Relaxed structures: AgBr

In AgBr, a fraction x of the Ag atoms was replaced by Cs. Every composition used one cell of 8 atoms with 4 of these sites, and the atoms and the lattice relaxed.

AgBr (Fm-3m), relaxed in r2SCAN (VASP):
{"group": "Fm-3m", "cell": {"a": 5.783}, "sites": [["Ag", "4a", 0, 0, 0], ["Br", "4b", 0, 0, 0.5]]}

CsAg3Br4 (Pm-3m), unstable to distortion according to a learned potential, relaxed in PBEsol (Quantum ESPRESSO):
{"group": "Pm-3m", "cell": {"a": 6.134}, "sites": [["Ag", "3c", 0, 0.5, 0.5], ["Br", "1b", 0.5, 0.5, 0.5], ["Br", "3d", 0, 0, 0.5], ["Cs", "1a", 0, 0, 0]]}

CsAg3Br4 (Pm-3m), unstable to distortion according to a learned potential, relaxed in LDA (VASP):
{"group": "Pm-3m", "cell": {"a": 6.032}, "sites": [["Ag", "3c", 0, 0.5, 0.5], ["Br", "1b", 0.5, 0.5, 0.5], ["Br", "3d", 0, 0, 0.5], ["Cs", "1a", 0, 0, 0]]}

CsAgBr2 (P4/mmm), relaxed in r2SCAN (VASP):
{"group": "P4/mmm", "cell": {"a": 4.737, "c": 6.659}, "sites": [["Ag", "1d", 0.5, 0.5, 0.5], ["Br", "1b", 0, 0, 0.5], ["Br", "1c", 0.5, 0.5, 0], ["Cs", "1a", 0, 0, 0]]}

CsAgBr2 (P4/mmm), relaxed in PBEsol (Quantum ESPRESSO):
{"group": "P4/mmm", "cell": {"a": 4.638, "c": 6.515}, "sites": [["Ag", "1d", 0.5, 0.5, 0.5], ["Br", "1b", 0, 0, 0.5], ["Br", "1c", 0.5, 0.5, 0], ["Cs", "1a", 0, 0, 0]]}

CsAgBr2 (P4/mmm), relaxed in LDA (VASP):
{"group": "P4/mmm", "cell": {"a": 4.552, "c": 6.397}, "sites": [["Ag", "1d", 0.5, 0.5, 0.5], ["Br", "1b", 0, 0, 0.5], ["Br", "1c", 0.5, 0.5, 0], ["Cs", "1a", 0, 0, 0]]}

Cs3AgBr4 (Pm-3m), unstable to distortion according to a learned potential, relaxed in PBEsol (Quantum ESPRESSO):
{"group": "Pm-3m", "cell": {"a": 6.893}, "sites": [["Ag", "1b", 0.5, 0.5, 0.5], ["Br", "1a", 0, 0, 0], ["Br", "3c", 0, 0.5, 0.5], ["Cs", "3d", 0, 0, 0.5]]}

Cs3AgBr4 (Pm-3m), unstable to distortion according to a learned potential, relaxed in LDA (VASP):
{"group": "Pm-3m", "cell": {"a": 6.755}, "sites": [["Ag", "1b", 0.5, 0.5, 0.5], ["Br", "1a", 0, 0, 0], ["Br", "3c", 0, 0.5, 0.5], ["Cs", "3d", 0, 0, 0.5]]}

CsBr (Fm-3m), relaxed in r2SCAN (VASP):
{"group": "Fm-3m", "cell": {"a": 7.318}, "sites": [["Br", "4b", 0, 0, 0.5], ["Cs", "4a", 0, 0, 0]]}

CsBr (Fm-3m), relaxed in LDA (VASP):
{"group": "Fm-3m", "cell": {"a": 7.034}, "sites": [["Br", "4b", 0, 0, 0.5], ["Cs", "4a", 0, 0, 0]]}
